Crystal record: ZnGa3Ge4 (Imm2)

ZnGa3Ge4 was modelled from ZnGa3Al4 (Imm2) by replacing Al by Ge.

We optimised the atoms and lattice with plane-wave PBEsol in our DFT code, keeping the symmetry. We then ran the hybrid HSE06 (our DFT code) and the hybrid HSEsol (our DFT code) on the result. For comparison we relaxed it with the machine-learned potential PET-OMAD-S.

Computing times, on virtual CPUs of a shared AMD EPYC server
Method | k-points | One run
PBEsol (our DFT code) | 9×9×9 | 79 s on 1 CPU
r2SCAN (GPAW) | 9×9×9 | not given
v2-sregTM (VASP) | 9×9×9 | not given
HSE06 (our DFT code) | 7×7×7 | 60 s on 8 CPUs
HSEsol (our DFT code) | 7×7×7 | 59 s on 8 CPUs
PET-OMAD-S | n/a | under 1 s on 1 CPU
One run is the wall time to compute the 8-atom cell from scratch, at fixed geometry with those k-points, plus any analysis of its bands, orbitals and charges, which differs between methods.

A machine-learned potential finds that this structure, once disturbed, distorts and gains at least 28 meV per atom. HSE06 tends to make a metal's bands too wide and its moments too large, so a GGA is often nearer to measurement. HSEsol tends to make a metal's bands too wide and its moments too large, so a GGA is often nearer to measurement. HSEsol is HSE06's screened hybrid on PBEsol in place of PBE. The density of states is a broadened average over interpolated bands, and can be 20% or more from the value at the Fermi level itself.

Property | Method and value
Formation energy (eV/atom) | PBEsol gives 0.158, PET-OMAD-S gives 0.144
Volume per atom (Å³) | PBEsol gives 18.06, PET-OMAD-S gives 18.01
Bulk modulus (GPa) | PET-OMAD-S gives 61
Density of states at E_F (states/eV per atom) | PBEsol gives 0.39, HSE06 gives 0.31, HSEsol gives 0.30
Highest phonon at Γ (cm⁻¹) | PBEsol gives 180, PET-OMAD-S gives 176

It has no band gap in PBEsol, and the states at the Fermi level are mainly Ge p and Ga p. It has none in HSE06 or HSEsol either.

At 0 K, PBEsol finds it unstable, with imaginary vibration at the zone centre (down to 36i cm⁻¹). In PBEsol it is unstable against its elements.

Orthorhombic, Imm2 (No. 44), with a = 5.513 Å, b = 9.094 Å, c = 5.765 Å
Ge 4c (0.254, 0, 0.589), 4d (0, 0.275, 0.822)
Zn 2a (0, 0, 0.001)
Ga 2b (1/2, 0, 0.015), 4d (0, 0.214, 0.312)